Relaxed structures: Ti2VMoC4

In Ti2VMoC4, one Ti atom in 8 (site 1 of 2) was replaced by Al, Nb or Hf. All runs used one cell of 32 atoms, in which the atoms and the lattice relaxed.

Ti2VMoC4 (R3m), relaxed in HSE06:
{"group": "R3m", "cell": {"a": 3.008, "c": 29.56}, "sites": [["C", "3a", 0, 0, 0.1253], ["C", "3a", 0, 0, 0.3742], ["C", "3a", 0, 0, 0.6228], ["C", "3a", 0, 0, 0.8782], ["Mo", "3a", 0, 0, 0.5015], ["Ti", "3a", 0, 0, 0.7496], ["Ti", "3a", 0, 0, 0.9986], ["V", "3a", 0, 0, 0.2498]]}

Ti2VMoC4 (R3m), relaxed in HISS:
{"group": "R3m", "cell": {"a": 2.998, "c": 29.395}, "sites": [["C", "3a", 0, 0, 0.1253], ["C", "3a", 0, 0, 0.3742], ["C", "3a", 0, 0, 0.6227], ["C", "3a", 0, 0, 0.8784], ["Mo", "3a", 0, 0, 0.5018], ["Ti", "3a", 0, 0, 0.7497], ["Ti", "3a", 0, 0, 0.9985], ["V", "3a", 0, 0, 0.2494]]}

Al substituting for Ti (site 1 of 2) in Ti2VMoC4 (R3m), 1 in 8, relaxed in r2SCAN:
{"group": "R3m", "cell": {"a": 6.053, "c": 29.745}, "sites": [["Al", "3a", 0, 0, 0.9997], ["C", "3a", 0, 0, 0.1227], ["C", "3a", 0, 0, 0.3761], ["C", "3a", 0, 0, 0.6262], ["C", "3a", 0, 0, 0.8779], ["C", "9b", 0.0001, 0.5001, 0.874], ["C", "9b", 0.0013, 0.5007, 0.1214], ["C", "9b", 0.1677, 0.3354, 0.959], ["C", "9b", 0.1687, 0.3373, 0.7106], ["Mo", "3a", 0, 0, 0.4978], ["Mo", "9b", 0.0218, 0.5109, 0.4985], ["Ti", "3a", 0, 0, 0.2499], ["Ti", "9b", 0.0007, 0.5004, 0.0014], ["Ti", "9b", 0.1674, 0.3349, 0.5843], ["V", "3a", 0, 0, 0.7516], ["V", "9b", 0.1683, 0.3367, 0.0835]]}

Al substituting for Ti (site 1 of 2) in Ti2VMoC4 (R3m), 1 in 8, relaxed in PBEsol:
{"group": "R3m", "cell": {"a": 6.011, "c": 29.53}, "sites": [["Al", "3a", 0, 0, 0.9999], ["C", "3a", 0, 0, 0.1228], ["C", "3a", 0, 0, 0.3762], ["C", "3a", 0, 0, 0.6261], ["C", "3a", 0, 0, 0.8776], ["C", "9b", 0.0005, 0.5002, 0.8741], ["C", "9b", 0.0008, 0.5004, 0.1215], ["C", "9b", 0.1679, 0.3358, 0.9589], ["C", "9b", 0.1683, 0.3366, 0.7107], ["Mo", "3a", 0, 0, 0.4978], ["Mo", "9b", 0.0181, 0.509, 0.4986], ["Ti", "3a", 0, 0, 0.25], ["Ti", "9b", 0.0006, 0.5003, 0.0014], ["Ti", "9b", 0.1673, 0.3346, 0.5842], ["V", "3a", 0, 0, 0.7511], ["V", "9b", 0.1692, 0.3384, 0.0835]]}

Al substituting for Ti (site 1 of 2) in Ti2VMoC4 (R3m), 1 in 8, relaxed in HSE06:
{"group": "R3m", "cell": {"a": 6.013, "c": 29.559}, "sites": [["Al", "3a", 0, 0, 0.9995], ["C", "3a", 0, 0, 0.1223], ["C", "3a", 0, 0, 0.3762], ["C", "3a", 0, 0, 0.6263], ["C", "3a", 0, 0, 0.8783], ["C", "9b", 0.0001, 0.5001, 0.8738], ["C", "9b", 0.0015, 0.5007, 0.1211], ["C", "9b", 0.1682, 0.3364, 0.9589], ["C", "9b", 0.1685, 0.337, 0.7109], ["Mo", "3a", 0, 0, 0.4971], ["Mo", "9b", 0.0243, 0.5122, 0.4986], ["Ti", "3a", 0, 0, 0.2497], ["Ti", "9b", 0.0008, 0.5004, 0.0016], ["Ti", "9b", 0.1674, 0.3347, 0.5842], ["V", "3a", 0, 0, 0.7525], ["V", "9b", 0.168, 0.336, 0.0836]]}

Al substituting for Ti (site 1 of 2) in Ti2VMoC4 (R3m), 1 in 8, relaxed in HISS:
{"group": "R3m", "cell": {"a": 5.987, "c": 29.456}, "sites": [["Al", "3a", 0, 0, 0.5007], ["C", "3a", 0, 0, 0.1237], ["C", "3a", 0, 0, 0.378], ["C", "3a", 0, 0, 0.6214], ["C", "3a", 0, 0, 0.8736], ["C", "9b", 0.0001, 0.5, 0.6262], ["C", "9b", 0.0033, 0.5016, 0.8744], ["C", "9b", 0.0035, 0.5018, 0.1223], ["C", "9b", 0.1675, 0.335, 0.7124], ["Mo", "3a", 0, 0, 0.0029], ["Mo", "9b", 0.1797, 0.3595, 0.3346], ["Ti", "3a", 0, 0, 0.2503], ["Ti", "9b", 0.0013, 0.5007, 0.2492], ["Ti", "9b", 0.1672, 0.3344, 0.8318], ["V", "3a", 0, 0, 0.7475], ["V", "9b", 0.0009, 0.5004, 0.7497]]}

Nb substituting for Ti (site 1 of 2) in Ti2VMoC4 (R3m), 1 in 8, relaxed in r2SCAN:
32
Lattice="-6.0742 0 -0.0004 -3.037 5.2639 0.0091 -0.0006 -3.5267 -9.9573" pbc="T T T"
C -6.088 -1.771 -8.716
C -3.051 -1.756 -8.713
C -7.619 0.859 -8.704
C -4.558 0.859 -8.704
Ti -6.089 -0.032 -7.474
Ti -3.051 -0.015 -7.461
Ti -7.607 2.62 -7.428
Ti -4.569 2.62 -7.43
C -4.568 -0.902 -6.238
C -1.535 -0.901 -6.242
C -6.088 1.747 -6.174
C -3.052 1.739 -6.149
Mo -6.094 -1.681 -4.939
Mo -3.047 -1.673 -4.91
Mo -4.624 0.762 -4.927
Mo -1.479 0.763 -4.926
C -7.61 2.636 -3.657
C -4.565 2.635 -3.655
C -6.087 0.014 -3.596
C -3.051 0.015 -3.621
V -4.63 -0.835 -2.491
V -1.469 -0.828 -2.491
V -3.053 1.725 -2.523
V -6.083 1.765 -2.432
C -4.592 0.907 -1.296
C -1.509 0.907 -1.297
C -6.087 3.489 -1.318
C -3.05 3.516 -1.298
Nb -3.051 0.005 -0.046
Ti -0.013 0.018 -0.008
Ti -4.563 2.638 -0.033
Ti -1.539 2.636 -0.034

Nb substituting for Ti (site 1 of 2) in Ti2VMoC4 (R3m), 1 in 8, relaxed in PBEsol:
32
Lattice="-6.0314 0.0001 -0.0004 -3.0158 5.2269 0.0049 -0.0006 -3.4942 -9.8811" pbc="T T T"
C -6.045 -1.751 -8.652
C -3.03 -1.734 -8.644
C -7.567 0.86 -8.638
C -4.524 0.859 -8.638
Ti -6.046 -0.021 -7.414
Ti -3.029 -0.007 -7.404
Ti -7.554 2.611 -7.382
Ti -4.537 2.61 -7.384
C -4.536 -0.888 -6.186
C -1.523 -0.885 -6.194
C -6.045 1.746 -6.134
C -3.03 1.736 -6.104
Mo -6.054 -1.673 -4.898
Mo -3.021 -1.671 -4.884
Mo -4.585 0.781 -4.887
Mo -1.477 0.784 -4.887
C -6.045 0.011 -3.576
C -3.029 0.013 -3.596
C -7.556 2.617 -3.63
C -4.535 2.616 -3.628
V -4.587 -0.831 -2.467
V -1.468 -0.824 -2.467
V -3.036 1.717 -2.487
V -6.038 1.733 -2.431
C -4.559 0.898 -1.288
C -1.499 0.899 -1.291
C -6.045 3.466 -1.319
C -3.029 3.486 -1.29
Nb -3.03 0.005 -0.042
Ti -0.013 0.014 -0.014
Ti -4.533 2.619 -0.035
Ti -1.525 2.617 -0.037

Hf substituting for Ti (site 1 of 2) in Ti2VMoC4 (R3m), 1 in 8, relaxed in r2SCAN:
{"group": "R3m", "cell": {"a": 6.098, "c": 29.868}, "sites": [["C", "3a", 0, 0, 0.1235], ["C", "3a", 0, 0, 0.3768], ["C", "3a", 0, 0, 0.6231], ["C", "3a", 0, 0, 0.8746], ["C", "9b", 0.0001, 0.5, 0.6263], ["C", "9b", 0.0068, 0.5034, 0.8753], ["C", "9b", 0.1677, 0.3353, 0.7113], ["C", "9b", 0.1714, 0.3428, 0.455], ["Hf", "3a", 0, 0, 0.4972], ["Mo", "3a", 0, 0, 0.0006], ["Mo", "9b", 0.1769, 0.3538, 0.3354], ["Ti", "3a", 0, 0, 0.2517], ["Ti", "9b", 0.0002, 0.5001, 0.2499], ["Ti", "9b", 0.1673, 0.3345, 0.8325], ["V", "3a", 0, 0, 0.7508], ["V", "9b", 0.0118, 0.5059, 0.7481]]}

Hf substituting for Ti (site 1 of 2) in Ti2VMoC4 (R3m), 1 in 8, relaxed in PBEsol:
{"group": "R3m", "cell": {"a": 6.054, "c": 29.655}, "sites": [["C", "3a", 0, 0, 0.1232], ["C", "3a", 0, 0, 0.3746], ["C", "3a", 0, 0, 0.6236], ["C", "3a", 0, 0, 0.8768], ["C", "9b", 0.0072, 0.5036, 0.3754], ["C", "9b", 0.1668, 0.3337, 0.4596], ["C", "9b", 0.1674, 0.3349, 0.2113], ["C", "9b", 0.1711, 0.3421, 0.9548], ["Hf", "3a", 0, 0, 0.9975], ["Mo", "3a", 0, 0, 0.5013], ["Mo", "9b", 0.1753, 0.3506, 0.8351], ["Ti", "3a", 0, 0, 0.7514], ["Ti", "9b", 0.1667, 0.3334, 0.0833], ["Ti", "9b", 0.1671, 0.3341, 0.3323], ["V", "3a", 0, 0, 0.25], ["V", "9b", 0.0113, 0.5056, 0.2486]]}

Hf substituting for Ti (site 1 of 2) in Ti2VMoC4 (R3m), 1 in 8, relaxed in HSE06:
{"group": "R3m", "cell": {"a": 6.063, "c": 29.645}, "sites": [["C", "3a", 0, 0, 0.1227], ["C", "3a", 0, 0, 0.3746], ["C", "3a", 0, 0, 0.6233], ["C", "3a", 0, 0, 0.877], ["C", "9b", 0.0076, 0.5038, 0.3754], ["C", "9b", 0.167, 0.3339, 0.4598], ["C", "9b", 0.1673, 0.3346, 0.2117], ["C", "9b", 0.1723, 0.3447, 0.9547], ["Hf", "3a", 0, 0, 0.9969], ["Mo", "3a", 0, 0, 0.5024], ["Mo", "9b", 0.178, 0.356, 0.8354], ["Ti", "3a", 0, 0, 0.7519], ["Ti", "9b", 0.1668, 0.3337, 0.0835], ["Ti", "9b", 0.1671, 0.3342, 0.3324], ["V", "3a", 0, 0, 0.2501], ["V", "9b", 0.0124, 0.5062, 0.2475]]}

Hf substituting for Ti (site 1 of 2) in Ti2VMoC4 (R3m), 1 in 8, relaxed in HISS:
{"group": "R3m", "cell": {"a": 6.042, "c": 29.527}, "sites": [["C", "3a", 0, 0, 0.1228], ["C", "3a", 0, 0, 0.3771], ["C", "3a", 0, 0, 0.6252], ["C", "3a", 0, 0, 0.8775], ["C", "9b", 0.0002, 0.5001, 0.1215], ["C", "9b", 0.0008, 0.5004, 0.8735], ["C", "9b", 0.0137, 0.5069, 0.3785], ["C", "9b", 0.1705, 0.341, 0.9581], ["Hf", "3a", 0, 0, 0.0035], ["Mo", "3a", 0, 0, 0.4971], ["Mo", "9b", 0.0246, 0.5123, 0.498], ["Ti", "3a", 0, 0, 0.2481], ["Ti", "9b", 0.0006, 0.5003, 0.2497], ["Ti", "9b", 0.0014, 0.5007, 0.0008], ["V", "3a", 0, 0, 0.7484], ["V", "9b", 0.1729, 0.3458, 0.0866]]}
